Computed properties of Ba6Se3S2 (C2)

This crystal was built from Ca6S5 (C2/m) by replacing Ca by Ba, then replacing 60% of the S by Se in an ordered pattern.

VASP relaxed the cell in r2SCAN, with PBE PAW potentials (S, Se, Ba_sv_GW), a 520 eV cutoff, Gaussian smearing of 0.02 eV. A copy was also relaxed with PBEsol (GPAW), the machine-learned potential PET-OMAD-S and SOGGA11 (VASP).

Computing times, on virtual CPUs of a shared Intel Xeon server
Method | k-points | One run
r2SCAN (VASP) | 4×4×4 | not given
r2SCAN (GPAW) | 4×4×4 | 3.2 min on 8 CPUs
PBEsol (GPAW) | 4×4×4 | 2.9 min on 2 CPUs
SOGGA11 (VASP) | 4×4×4 | not given
LAK (VASP) | 4×4×4 | not given
B3LYP (VASP) | 2×2×2 | not given
HSE06 (VASP) | 2×2×2 | not given
PET-OMAD-S | n/a | under 1 s on 1 CPU
One run is the wall time to compute the 11-atom cell from scratch, at fixed geometry with those k-points, plus any analysis of its bands, orbitals and charges, which differs between methods.

The formation energy's elemental references include the S8 molecule. SOGGA11 is a GGA of the Minnesota family, which keeps the gradient expansion to second order and was otherwise fitted to molecules.

Formation energy (eV/atom): r2SCAN gives −2.148, PBEsol gives −1.853, PET-OMAD-S gives −1.836, SOGGA11 gives −1.755
Volume per atom (Å³): r2SCAN gives 38.50, PBEsol gives 36.87, PET-OMAD-S gives 36.52, SOGGA11 gives 38.73
Bulk modulus (GPa): PET-OMAD-S gives 37

It has no band gap in r2SCAN.

At 0 K, PET-OMAD-S finds no imaginary vibration at the zone centre. Its r2SCAN energy of mixing from Ba6S5 and Ba6Se5 in the C2/m structure is +4 meV/atom.

The crystal is monoclinic (C2). Its primitive cell in POSCAR format:
Ba6Se3S2
1.0
4.0197 -6.9461 -0.0037
4.0197 6.9461 -0.0037
-2.6917 0 7.5857
S Se Ba
2 3 6
Direct
0 0 0
0.6679 0.3321 0
0.332 0.668 0
0.8338 0.1662 0.5
0.1676 0.8324 0.5
0.2506 0.2452 0.758
0.7548 0.7494 0.242
0.9121 0.5848 0.7549
0.0756 0.4097 0.245
0.4152 0.0879 0.2451
0.5903 0.9244 0.755

Ba has 2 S at 3.22 to 3.24 and 3 Se at 3.27 to 3.33 Å.